Relaxed structures: Ta2Mo2S7Te

One point defect at a time was put into Ta2Mo2S7Te: Mo vacancy (site 1 of 2); Ta-on-Mo antisite (site 2 of 2). The perfect cell has 36 atoms. Its lattice was held, and the atoms relaxed.

A neutral Mo vacancy (site 1 of 2) in Ta2Mo2S7Te (P3m1), 36-atom cell, relaxed in r2SCAN+D3(BJ) (VASP):
35
Lattice="0 5.627 0 -4.8731 2.8135 0 0 0 25.1767" pbc="T T T"
S -3.287 3.86 1.782
S -4.76 6.544 1.782
S -1.699 6.477 1.782
Mo 0 0 2.944
Mo -3.249 5.627 3.594
S -3.364 3.733 4.758
S -1.551 6.474 4.758
S -4.831 6.674 4.758
S 0 0 7.824
S -1.624 2.813 7.816
S -3.249 5.627 7.819
Mo -1.625 0.938 9.348
Mo -3.248 3.752 9.348
Mo 0 3.751 9.348
S 0 0 10.878
S -1.624 2.813 10.877
S -3.249 5.627 10.878
S -1.624 0.938 13.928
S -3.249 3.751 13.928
S 0 3.751 13.928
Ta 0 0 15.499
Ta -1.624 2.813 15.499
Ta -3.249 5.627 15.499
S -1.624 0.938 17.082
S -3.249 3.751 17.082
S 0 3.751 17.082
Te 0 0 20.243
Te -1.624 2.813 20.236
Te -3.249 5.627 20.234
Ta -1.627 0.939 22.429
Ta 0 3.748 22.429
Ta -3.246 3.753 22.429
S 0 0 23.949
S -1.624 2.813 23.962
S -3.249 5.627 23.956

A neutral Mo vacancy (site 1 of 2) in Ta2Mo2S7Te (P3m1), 36-atom cell, relaxed in rev-vdW-DF2 (VASP):
35
Lattice="0 5.6181 0 -4.8654 2.8091 0 0 0 25.1373" pbc="T T T"
S -3.266 3.847 1.772
S -4.766 6.523 1.772
S -1.698 6.484 1.772
Mo 0 0 2.952
Mo -3.244 5.618 3.587
S -3.342 3.716 4.767
S -1.547 6.484 4.767
S -4.842 6.655 4.767
S 0 0 7.794
S -1.622 2.809 7.786
S -3.244 5.618 7.787
Mo -3.243 3.746 9.332
Mo -4.865 6.554 9.332
Mo -1.622 6.554 9.332
S 0 0 10.877
S -1.622 2.809 10.876
S -3.244 5.618 10.877
S -1.622 0.936 13.896
S -3.244 3.745 13.896
S 0 3.745 13.896
Ta 0 0 15.484
Ta -1.622 2.809 15.484
Ta -3.244 5.618 15.484
S -1.622 0.936 17.087
S -3.244 3.745 17.087
S 0 3.745 17.087
Te 0 0 20.162
Te -1.622 2.809 20.155
Te -3.244 5.618 20.151
Ta -3.241 3.748 22.38
Ta -4.864 6.551 22.38
Ta -1.625 6.555 22.38
S 0 0 23.934
S -1.622 2.809 23.945
S -3.244 5.618 23.942

A neutral Ta-on-Mo antisite (site 2 of 2) in Ta2Mo2S7Te (P3m1), 36-atom cell, relaxed in r2SCAN+D3(BJ) (VASP):
{"group": "P31m", "cell": {"a": 5.627, "c": 25.177}, "sites": [["Mo", "2b", "1/3", "2/3", 0.628], ["Mo", "3c", 0, 0.3333, 0.8693], ["S", "1a", 0, 0, 0.3215], ["S", "1a", 0, 0, 0.4467], ["S", "1a", 0, 0, 0.8086], ["S", "1a", 0, 0, 0.9299], ["S", "2b", "1/3", "2/3", 0.3215], ["S", "2b", "1/3", "2/3", 0.4467], ["S", "2b", "1/3", "2/3", 0.8086], ["S", "2b", "1/3", "2/3", 0.9299], ["S", "3c", 0, 0.3334, 0.0491], ["S", "3c", 0, 0.3384, 0.6889], ["S", "3c", 0, 0.3389, 0.5669], ["Ta", "1a", 0, 0, 0.1098], ["Ta", "1a", 0, 0, 0.6278], ["Ta", "2b", "1/3", "2/3", 0.1098], ["Ta", "3c", 0, 0.3333, 0.3844], ["Te", "3c", 0, 0.3333, 0.1968]]}

A neutral Ta-on-Mo antisite (site 2 of 2) in Ta2Mo2S7Te (P3m1), 36-atom cell, relaxed in rev-vdW-DF2 (VASP):
{"group": "P31m", "cell": {"a": 5.618, "c": 25.137}, "sites": [["Mo", "2b", "1/3", "2/3", 0.6279], ["Mo", "3c", 0, 0.6667, 0.8691], ["S", "1a", 0, 0, 0.3203], ["S", "1a", 0, 0, 0.4472], ["S", "1a", 0, 0, 0.8076], ["S", "1a", 0, 0, 0.9304], ["S", "2b", "1/3", "2/3", 0.3203], ["S", "2b", "1/3", "2/3", 0.4472], ["S", "2b", "1/3", "2/3", 0.8076], ["S", "2b", "1/3", "2/3", 0.9304], ["S", "3c", 0, 0.6608, 0.5661], ["S", "3c", 0, 0.6613, 0.6896], ["S", "3c", 0, 0.6666, 0.0484], ["Ta", "1a", 0, 0, 0.1105], ["Ta", "1a", 0, 0, 0.6278], ["Ta", "2b", "1/3", "2/3", 0.1105], ["Ta", "3c", 0, 0.6667, 0.3841], ["Te", "3c", 0, 0.6667, 0.1989]]}
